Na6ZnTl2 (C2/m)

This crystal was derived from Na6ZnSn2 (C2/m) by replacing Sn by Tl.

PBEsol: plane-wave DFT (VASP), gave the structure

Computing times, on virtual CPUs of a shared server
Method | k-points | One run
PBEsol (VASP) | 6×6×3 | 2.8 min on 1 CPU
revTPSS (VASP) | 6×6×3 | 5.1 min on 8 CPUs
One run is the wall time to compute the 9-atom cell from scratch, at fixed geometry with those k-points, plus any analysis of its bands, orbitals and charges, which differs between methods.

The cell's proportions changed by 31% as it relaxed. The density of states is a broadened average over interpolated bands, and can be 20% or more from the value at the Fermi level itself.

The crystal is monoclinic (C2/m). Its primitive cell in extended XYZ format, in Å:
9
Lattice="1.1681 -4.5526 -2.7228 1.1681 -4.5526 2.7228 -10.6132 0.6672 0" pbc="T T T"
Na -1.891 -3.624 0
Na -5.649 -1.377 0
Na -8.958 -2.176 0
Na -2.628 -7.061 0
Na -6.386 -4.814 0
Na 0.681 -6.262 0
Zn 0 0 0
Tl -2.58 -0.552 0
Tl -5.697 -7.886 0

The machine-learned potential PET-MAD-S 1.6 relaxes the crystal into a higher symmetry, or very nearly so.

Property | PBEsol
Formation energy (eV/atom) | −0.036
Volume per atom (Å³) | 28.76
Density of states at E_F (states/eV per atom) | 0.41

It has no band gap in PBEsol.